Crystal record: Ti6GaC (R-3)

This crystal was built from Ti6GaN (R-3) by replacing N by C.

Method
Structure relaxed by r2SCAN in a DFT program. Also run on that structure: the hybrid HSE06. Relaxed separately: PBEsol and the machine-learned potential MACE-MPA-0.

Computing times, on virtual CPUs of a shared AMD EPYC server
Method | k-points | One run
r2SCAN | 8×8×8 | 38 s on 1 CPU
PBEsol | 8×8×8 | 45 s on 1 CPU
HSE06 | 7×7×7 | 96 s on 6 CPUs
MACE-MPA-0 | n/a | under 1 s on 1 CPU
PBEsol+DMFT (w2dynamics) | 8×8×8 | not given
One run is the wall time to compute the 8-atom cell from scratch, at fixed geometry with those k-points, plus any analysis of its bands, orbitals and charges, which differs between methods. DMFT's k-points and times are for primitive cells, which can have fewer atoms, and one run covers its bands and all the iterations of its loop.

The formation energy's elemental references include diamond-cubic C. HSE06 tends to make a metal's bands too wide and its moments too large, so a GGA is often nearer to measurement. The density of states is a broadened average over interpolated bands, and can be 20% or more from the value at the Fermi level itself.

Properties
Formation energy (eV/atom): r2SCAN gives −0.405, PBEsol gives −0.370, MACE-MPA-0 gives −0.358
Volume per atom (Å³): r2SCAN gives 15.54, PBEsol gives 15.10, MACE-MPA-0 gives 15.39
Bulk modulus (GPa): PBEsol gives 128, MACE-MPA-0 gives 122
Density of states at E_F (states/eV per atom): r2SCAN gives 0.88, HSE06 gives 0.54, PBEsol gives 1.02
Shear modulus (GPa): PBEsol gives 57, MACE-MPA-0 gives 42
Debye temperature from elasticity (K): PBEsol gives 451, MACE-MPA-0 gives 390
Highest phonon at Γ (cm⁻¹): PBEsol gives 660, MACE-MPA-0 gives 568

It has no band gap in r2SCAN, and the states at the Fermi level are mainly Ti d. It has none in HSE06 either. Dynamical mean-field theory (PBEsol+DMFT in w2dynamics; U = 4.6 eV and J = 0.57 eV on Ti d) describes the paramagnet at 600 K. Such results depend on U and J. The paramagnet is a Fermi liquid. It has a mass enhancement of 1.2 and no large unscreened d moment.

Stability
At 0 K, r2SCAN finds no imaginary vibration in a supercell of 64 atoms.

Structure
Trigonal, R-3 (No. 148, hexagonal axes), with a = 7.808 Å, c = 7.066 Å
C 3b (0, 0, 1/2)
Ti 18f (0.2567, 0.4181, 0.003)
Ga 3a (0, 0, 0)